Relaxed structures: ScIn2AlN4

Biaxial strain was applied to ScIn2AlN4 in the (0001) plane. Positive strain is tensile. The atoms and the rest of the lattice relaxed, so that the only stress is the imposed one.

ScIn2AlN4 (R3m), -1% biaxial strain in the (0001) plane, relaxed in PBEsol (Quantum ESPRESSO):
{"group": "R3m", "cell": {"a": 3.128, "c": 31.025}, "sites": [["Al", "3a", 0, 0, 0.7516], ["In", "3a", 0, 0, 0.0035], ["In", "3a", 0, 0, 0.248], ["N", "3a", 0, 0, 0.1214], ["N", "3a", 0, 0, 0.383], ["N", "3a", 0, 0, 0.626], ["N", "3a", 0, 0, 0.8702], ["Sc", "3a", 0, 0, 0.4962]]}

ScIn2AlN4 (R3m), -1% biaxial strain in the (0001) plane, relaxed in r2SCAN (VASP):
{"group": "R3m", "cell": {"a": 3.139, "c": 31.191}, "sites": [["Al", "3a", 0, 0, 0.7514], ["In", "3a", 0, 0, 0.0036], ["In", "3a", 0, 0, 0.2483], ["N", "3a", 0, 0, 0.1209], ["N", "3a", 0, 0, 0.383], ["N", "3a", 0, 0, 0.6261], ["N", "3a", 0, 0, 0.8706], ["Sc", "3a", 0, 0, 0.4961]]}

ScIn2AlN4 (R3m), +1% biaxial strain in the (0001) plane, relaxed in PBEsol (Quantum ESPRESSO):
{"group": "R3m", "cell": {"a": 3.191, "c": 30.727}, "sites": [["Al", "3a", 0, 0, 0.7516], ["In", "3a", 0, 0, 0.0034], ["In", "3a", 0, 0, 0.248], ["N", "3a", 0, 0, 0.1217], ["N", "3a", 0, 0, 0.3829], ["N", "3a", 0, 0, 0.6259], ["N", "3a", 0, 0, 0.8703], ["Sc", "3a", 0, 0, 0.4963]]}

ScIn2AlN4 (R3m), +1% biaxial strain in the (0001) plane, relaxed in r2SCAN (VASP):
{"group": "R3m", "cell": {"a": 3.203, "c": 30.911}, "sites": [["Al", "3a", 0, 0, 0.7514], ["In", "3a", 0, 0, 0.0034], ["In", "3a", 0, 0, 0.2482], ["N", "3a", 0, 0, 0.1211], ["N", "3a", 0, 0, 0.3829], ["N", "3a", 0, 0, 0.6261], ["N", "3a", 0, 0, 0.8706], ["Sc", "3a", 0, 0, 0.4962]]}

ScIn2AlN4 (R3m), +2% biaxial strain in the (0001) plane, relaxed in PBEsol (Quantum ESPRESSO):
{"group": "R3m", "cell": {"a": 3.222, "c": 30.579}, "sites": [["Al", "3a", 0, 0, 0.7516], ["In", "3a", 0, 0, 0.0033], ["In", "3a", 0, 0, 0.2479], ["N", "3a", 0, 0, 0.1218], ["N", "3a", 0, 0, 0.3829], ["N", "3a", 0, 0, 0.6259], ["N", "3a", 0, 0, 0.8703], ["Sc", "3a", 0, 0, 0.4963]]}

ScIn2AlN4 (R3m), +2% biaxial strain in the (0001) plane, relaxed in r2SCAN (VASP):
{"group": "R3m", "cell": {"a": 3.234, "c": 30.774}, "sites": [["Al", "3a", 0, 0, 0.7513], ["In", "3a", 0, 0, 0.0034], ["In", "3a", 0, 0, 0.2482], ["N", "3a", 0, 0, 0.1213], ["N", "3a", 0, 0, 0.3828], ["N", "3a", 0, 0, 0.6261], ["N", "3a", 0, 0, 0.8707], ["Sc", "3a", 0, 0, 0.4962]]}

ScIn2AlN4 (R3m), +2% biaxial strain in the (0001) plane, other dimensions held, relaxed in PBEsol (Quantum ESPRESSO):
{"group": "R3m", "cell": {"a": 3.222, "c": 30.875}, "sites": [["Al", "3a", 0, 0, 0.7516], ["In", "3a", 0, 0, 0.0033], ["In", "3a", 0, 0, 0.2479], ["N", "3a", 0, 0, 0.1218], ["N", "3a", 0, 0, 0.3829], ["N", "3a", 0, 0, 0.6259], ["N", "3a", 0, 0, 0.8703], ["Sc", "3a", 0, 0, 0.4963]]}

ScIn2AlN4 (R3m), +2% biaxial strain in the (0001) plane, other dimensions held, relaxed in r2SCAN (VASP):
{"group": "R3m", "cell": {"a": 3.234, "c": 31.051}, "sites": [["Al", "3a", 0, 0, 0.7513], ["In", "3a", 0, 0, 0.0033], ["In", "3a", 0, 0, 0.2482], ["N", "3a", 0, 0, 0.1213], ["N", "3a", 0, 0, 0.3828], ["N", "3a", 0, 0, 0.6261], ["N", "3a", 0, 0, 0.8707], ["Sc", "3a", 0, 0, 0.4963]]}
